Relaxed structures: SnSiGe2

In SnSiGe2, every Si atom was replaced by Hf or Pb. Each began in the structure of SnSiGe2, and the atoms and the lattice relaxed within its symmetry.

SnSiGe2 (R3m), relaxed in r2SCAN (VASP):
{"group": "R3m", "cell": {"a": 4.122, "c": 20.288}, "sites": [["Ge", "3a", 0, 0, 0.3818], ["Ge", "3a", 0, 0, 0.869], ["Si", "3a", 0, 0, 0.4995], ["Sn", "3a", 0, 0, 0.9997]]}

SnSiGe2 (R3m), relaxed in LAK (VASP):
{"group": "R3m", "cell": {"a": 4.192, "c": 20.657}, "sites": [["Ge", "3a", 0, 0, 0.3818], ["Ge", "3a", 0, 0, 0.869], ["Si", "3a", 0, 0, 0.4991], ["Sn", "3a", 0, 0, 0]]}

SnHfGe2 (R3m), relaxed in r2SCAN (VASP):
{"group": "R3m", "cell": {"a": 4.305, "c": 21.356}, "sites": [["Ge", "3a", 0, 0, 0.1259], ["Ge", "3a", 0, 0, 0.6238], ["Hf", "3a", 0, 0, 0.4991], ["Sn", "3a", 0, 0, 0.0012]]}

SnHfGe2 (R3m), relaxed in PBEsol (VASP):
{"group": "R3m", "cell": {"a": 4.269, "c": 21.404}, "sites": [["Ge", "3a", 0, 0, 0.3767], ["Ge", "3a", 0, 0, 0.8745], ["Hf", "3a", 0, 0, 0.5004], ["Sn", "3a", 0, 0, 0.9984]]}

SnHfGe2 (R3m), relaxed in LAK (VASP):
{"group": "R3m", "cell": {"a": 4.404, "c": 21.695}, "sites": [["Ge", "3a", 0, 0, 0.3763], ["Ge", "3a", 0, 0, 0.8735], ["Hf", "3a", 0, 0, 0.5014], ["Sn", "3a", 0, 0, 0.9988]]}

SnPbGe2 (R3m), relaxed in r2SCAN (VASP):
{"group": "R3m", "cell": {"a": 4.406, "c": 21.607}, "sites": [["Ge", "3a", 0, 0, 0.373], ["Ge", "3a", 0, 0, 0.8771], ["Pb", "3a", 0, 0, 0.4999], ["Sn", "3a", 0, 0, 0.0001]]}

SnPbGe2 (R3m), relaxed in PBEsol (VASP):
{"group": "R3m", "cell": {"a": 4.395, "c": 21.558}, "sites": [["Ge", "3a", 0, 0, 0.3729], ["Ge", "3a", 0, 0, 0.8772], ["Pb", "3a", 0, 0, 0.4998], ["Sn", "3a", 0, 0, 0.0001]]}

SnPbGe2 (R3m), relaxed in LAK (VASP):
{"group": "R3m", "cell": {"a": 4.516, "c": 22.153}, "sites": [["Ge", "3a", 0, 0, 0.1226], ["Ge", "3a", 0, 0, 0.6272], ["Pb", "3a", 0, 0, 0.5001], ["Sn", "3a", 0, 0, 0]]}

SnPbGe2 (R3m), relaxed in PBE (CP2K):
{"group": "R3m", "cell": {"a": 4.486, "c": 21.989}, "sites": [["Ge", "3a", 0, 0, 0.3729], ["Ge", "3a", 0, 0, 0.8772], ["Pb", "3a", 0, 0, 0.4999], ["Sn", "3a", 0, 0, 0]]}
